Relaxed structures: AgGaS2

In AgGaS2, one S atom in 16 was replaced by As or Se. All runs used one cell of 32 atoms, in which the atoms and the lattice relaxed.

As substituting for S in AgGaS2 (I-42d), 1 in 16, spin-polarized, relaxed in r2SCAN:
32
Lattice="-5.7593 -5.7674 0.043 -5.7593 5.7674 -0.043 5.7593 0.0808 -10.451" pbc="T T T"
Ga -2.873 -2.798 -10.401
As -4.274 1.513 -9.155
S 1.677 1.513 -9.155
S -1.652 4.39 -9.191
S -1.652 -1.365 -9.119
Ga 2.886 0.055 -7.866
Ga -2.909 0.066 -7.818
Ag -0.028 2.946 -7.843
Ag -0.105 -2.813 -7.704
S -4.285 -1.221 -6.476
S 1.46 -1.182 -6.549
S -1.403 1.237 -6.526
S -1.458 -4.55 -6.445
Ag -2.851 2.931 -5.276
Ga -5.732 0.006 -5.217
Ga 0.027 0.037 -5.219
Ag -2.868 -2.859 -5.147
S -4.518 1.492 -3.964
S -4.518 -4.316 -3.853
S -6.957 -1.412 -3.908
S -1.167 -1.412 -3.908
Ag -2.868 0.036 -2.67
Ga -5.732 -2.829 -2.599
Ag -8.611 0.013 -2.584
Ga -5.732 2.908 -2.641
S -1.458 1.727 -1.372
S -4.285 -1.602 -1.341
S -7.162 1.707 -1.334
S -4.299 4.126 -1.311
Ag -0.105 -0.011 -0.112
Ga -2.909 -2.889 0.001
Ag -5.787 -0.002 -0.017

As substituting for S in AgGaS2 (I-42d), 1 in 16, spin-polarized, relaxed in PBEsol:
32
Lattice="-5.6497 -5.6707 0.0372 -5.6497 5.6707 -0.0372 5.6497 0.0681 -10.5523" pbc="T T T"
Ga -2.821 -2.756 -10.501
S -1.586 4.291 -9.271
S -1.586 -1.337 -9.214
As -4.269 1.477 -9.243
S 1.599 1.477 -9.243
Ga 2.828 0.039 -7.947
Ga -2.869 0.072 -7.902
Ag -0.016 2.896 -7.912
Ag -0.126 -2.745 -7.77
S 1.44 -1.214 -6.601
S -1.373 1.251 -6.597
S -1.428 -4.45 -6.519
S -4.196 -1.25 -6.541
Ga -5.616 -0.004 -5.267
Ga 0.027 0.032 -5.271
Ag -2.786 2.867 -5.32
Ag -2.799 -2.826 -5.21
S -4.388 1.461 -3.999
S -4.388 -4.246 -3.897
S -6.867 -1.392 -3.948
S -1.188 -1.392 -3.948
Ag -2.799 0.042 -2.686
Ga -5.622 2.854 -2.662
Ga -5.616 -2.78 -2.628
Ag -8.436 0.02 -2.613
S -4.196 -1.534 -1.355
S -1.428 1.666 -1.376
S -7.023 1.636 -1.335
S -4.21 4.1 -1.331
Ag -0.126 -0.039 -0.125
Ga -2.869 -2.857 0.006
Ag -5.666 -0.009 -0.021

Se substituting for S in AgGaS2 (I-42d), 1 in 16, relaxed in r2SCAN:
32
Lattice="-5.7585 -5.7874 0.0089 -5.7585 5.7874 -0.0089 5.7585 0.0167 -10.4232" pbc="T T T"
Ga 2.881 2.907 -10.424
S -1.665 -1.428 -9.126
Se -4.189 1.461 -9.123
S 1.672 1.461 -9.123
S -1.665 4.351 -9.119
Ga -2.873 -0.025 -7.783
Ga 2.881 0.016 -7.821
Ag -0.013 2.894 -7.817
Ag -0.084 -2.799 -7.697
S -1.442 -4.581 -6.487
S -4.311 -1.249 -6.489
S 1.461 -1.192 -6.488
S -1.425 1.207 -6.505
Ag -2.859 -2.899 -5.181
Ga -5.75 -0.012 -5.21
Ga 0.02 0.018 -5.19
Ag -2.86 2.895 -5.232
S -4.534 -4.329 -3.876
S -6.97 -1.441 -3.906
S -1.19 -1.441 -3.906
S -4.534 1.448 -3.937
Ga -5.75 -2.87 -2.603
Ag -8.618 0.011 -2.59
Ag -2.859 0.018 -2.632
Ga -5.738 2.888 -2.631
S -4.311 -1.632 -1.324
S -7.183 1.7 -1.317
S -1.442 1.7 -1.326
S -4.297 4.098 -1.334
Ag -0.084 -0.082 -0.116
Ga -2.873 -2.856 -0.03
Ag -5.772 0.013 -0.004

Se substituting for S in AgGaS2 (I-42d), 1 in 16, relaxed in PBEsol:
32
Lattice="-5.6565 -5.6823 0.0077 -5.6565 5.6823 -0.0077 5.6565 0.0142 -10.5267" pbc="T T T"
Ga 2.828 2.854 -10.527
S -1.595 -1.399 -9.219
Se -4.158 1.433 -9.213
S 1.599 1.433 -9.213
S -1.595 4.265 -9.207
Ga -2.821 -0.023 -7.86
Ga 2.828 0.012 -7.899
Ag -0.009 2.841 -7.894
Ag -0.089 -2.745 -7.777
S -1.419 -4.459 -6.553
S -4.235 -1.269 -6.555
S 1.435 -1.216 -6.551
S -1.397 1.228 -6.57
Ga -5.647 -0.012 -5.263
Ag -2.806 2.841 -5.28
Ag -2.809 -2.847 -5.236
Ga 0.02 0.017 -5.241
S -4.411 1.421 -3.976
S -4.411 -4.252 -3.915
S -6.887 -1.415 -3.946
S -1.213 -1.415 -3.946
Ag -2.809 0.016 -2.655
Ga -5.636 2.835 -2.658
Ga -5.647 -2.818 -2.628
Ag -8.463 0.011 -2.619
S -4.235 -1.561 -1.336
S -7.053 1.624 -1.329
S -1.419 1.628 -1.338
S -4.221 4.068 -1.348
Ag -0.089 -0.086 -0.114
Ga -2.821 -2.807 -0.032
Ag -5.665 0.01 -0.005
